Relaxed structures: Pb2Hg2SSe3

In Pb2Hg2SSe3, every Pb atom was replaced by Mg or Zn. Each began in the structure of Pb2Hg2SSe3, and the atoms and the lattice relaxed within its symmetry.

Pb2Hg2SSe3 (R3m), unstable to distortion according to a learned potential, relaxed in r2SCAN+rVV10 (our DFT code):
{"group": "R3m", "cell": {"a": 4.279, "c": 48.717}, "sites": [["Hg", "3a", 0, 0, 0.2465], ["Hg", "3a", 0, 0, 0.5062], ["Pb", "3a", 0, 0, 0.753], ["Pb", "3a", 0, 0, 0.9906], ["S", "3a", 0, 0, 0.9266], ["Se", "3a", 0, 0, 0.1898], ["Se", "3a", 0, 0, 0.4494], ["Se", "3a", 0, 0, 0.6877]]}

Pb2Hg2SSe3 (R3m), unstable to distortion according to a learned potential, relaxed in PBE0 (our DFT code):
{"group": "R3m", "cell": {"a": 4.306, "c": 49.402}, "sites": [["Hg", "3a", 0, 0, 0.4933], ["Hg", "3a", 0, 0, 0.7537], ["Pb", "3a", 0, 0, 0.0087], ["Pb", "3a", 0, 0, 0.2461], ["S", "3a", 0, 0, 0.0742], ["Se", "3a", 0, 0, 0.3126], ["Se", "3a", 0, 0, 0.5507], ["Se", "3a", 0, 0, 0.8107]]}

Mg2Hg2SSe3 (R3m), relaxed in HSE06 (our DFT code):
{"group": "R3m", "cell": {"a": 4.252, "c": 41.355}, "sites": [["Hg", "3a", 0, 0, 0.5012], ["Hg", "3a", 0, 0, 0.7461], ["Mg", "3a", 0, 0, 0.0008], ["Mg", "3a", 0, 0, 0.2517], ["S", "3a", 0, 0, 0.0599], ["Se", "3a", 0, 0, 0.3141], ["Se", "3a", 0, 0, 0.5656], ["Se", "3a", 0, 0, 0.8106]]}

Mg2Hg2SSe3 (R3m), relaxed in PBEsol (VASP):
{"group": "R3m", "cell": {"a": 4.239, "c": 41.102}, "sites": [["Hg", "3a", 0, 0, 0.2542], ["Hg", "3a", 0, 0, 0.4989], ["Mg", "3a", 0, 0, 0.7484], ["Mg", "3a", 0, 0, 0.9992], ["S", "3a", 0, 0, 0.9397], ["Se", "3a", 0, 0, 0.1895], ["Se", "3a", 0, 0, 0.4344], ["Se", "3a", 0, 0, 0.6858]]}

Mg2Hg2SSe3 (R3m), relaxed in r2SCAN (our DFT code):
{"group": "R3m", "cell": {"a": 4.251, "c": 41.357}, "sites": [["Hg", "3a", 0, 0, 0.254], ["Hg", "3a", 0, 0, 0.4986], ["Mg", "3a", 0, 0, 0.7483], ["Mg", "3a", 0, 0, 0.9994], ["S", "3a", 0, 0, 0.9403], ["Se", "3a", 0, 0, 0.1895], ["Se", "3a", 0, 0, 0.4341], ["Se", "3a", 0, 0, 0.6859]]}

Mg2Hg2SSe3 (R3m), relaxed in r2SCAN+rVV10 (our DFT code):
{"group": "R3m", "cell": {"a": 4.232, "c": 41.162}, "sites": [["Hg", "3a", 0, 0, 0.254], ["Hg", "3a", 0, 0, 0.4986], ["Mg", "3a", 0, 0, 0.7483], ["Mg", "3a", 0, 0, 0.9993], ["S", "3a", 0, 0, 0.9401], ["Se", "3a", 0, 0, 0.1896], ["Se", "3a", 0, 0, 0.4342], ["Se", "3a", 0, 0, 0.6859]]}

Mg2Hg2SSe3 (R3m), relaxed in PBE0 (our DFT code):
{"group": "R3m", "cell": {"a": 4.25, "c": 41.34}, "sites": [["Hg", "3a", 0, 0, 0.5012], ["Hg", "3a", 0, 0, 0.7461], ["Mg", "3a", 0, 0, 0.0008], ["Mg", "3a", 0, 0, 0.2517], ["S", "3a", 0, 0, 0.06], ["Se", "3a", 0, 0, 0.3141], ["Se", "3a", 0, 0, 0.5656], ["Se", "3a", 0, 0, 0.8106]]}

Zn2Hg2SSe3 (R3m), relaxed in HSE06 (our DFT code):
{"group": "R3m", "cell": {"a": 4.148, "c": 40.838}, "sites": [["Hg", "3a", 0, 0, 0.2548], ["Hg", "3a", 0, 0, 0.4966], ["S", "3a", 0, 0, 0.9434], ["Se", "3a", 0, 0, 0.19], ["Se", "3a", 0, 0, 0.4319], ["Se", "3a", 0, 0, 0.6861], ["Zn", "3a", 0, 0, 0.0006], ["Zn", "3a", 0, 0, 0.7465]]}

Zn2Hg2SSe3 (R3m), relaxed in PBEsol (VASP):
{"group": "R3m", "cell": {"a": 4.109, "c": 40.581}, "sites": [["Hg", "3a", 0, 0, 0.5039], ["Hg", "3a", 0, 0, 0.7449], ["S", "3a", 0, 0, 0.056], ["Se", "3a", 0, 0, 0.3139], ["Se", "3a", 0, 0, 0.5686], ["Se", "3a", 0, 0, 0.8097], ["Zn", "3a", 0, 0, 0.2537], ["Zn", "3a", 0, 0, 0.9991]]}

Zn2Hg2SSe3 (R3m), relaxed in r2SCAN (our DFT code):
{"group": "R3m", "cell": {"a": 4.128, "c": 40.871}, "sites": [["Hg", "3a", 0, 0, 0.2549], ["Hg", "3a", 0, 0, 0.4959], ["S", "3a", 0, 0, 0.9443], ["Se", "3a", 0, 0, 0.1903], ["Se", "3a", 0, 0, 0.4313], ["Se", "3a", 0, 0, 0.6862], ["Zn", "3a", 0, 0, 0.0009], ["Zn", "3a", 0, 0, 0.7462]]}

Zn2Hg2SSe3 (R3m), relaxed in r2SCAN+rVV10 (our DFT code):
{"group": "R3m", "cell": {"a": 4.103, "c": 40.7}, "sites": [["Hg", "3a", 0, 0, 0.2549], ["Hg", "3a", 0, 0, 0.4957], ["S", "3a", 0, 0, 0.9443], ["Se", "3a", 0, 0, 0.1904], ["Se", "3a", 0, 0, 0.4313], ["Se", "3a", 0, 0, 0.6862], ["Zn", "3a", 0, 0, 0.001], ["Zn", "3a", 0, 0, 0.7462]]}

Zn2Hg2SSe3 (R3m), relaxed in PBE0 (our DFT code):
{"group": "R3m", "cell": {"a": 4.143, "c": 40.823}, "sites": [["Hg", "3a", 0, 0, 0.5035], ["Hg", "3a", 0, 0, 0.7452], ["S", "3a", 0, 0, 0.0565], ["Se", "3a", 0, 0, 0.3139], ["Se", "3a", 0, 0, 0.5681], ["Se", "3a", 0, 0, 0.81], ["Zn", "3a", 0, 0, 0.2535], ["Zn", "3a", 0, 0, 0.9993]]}
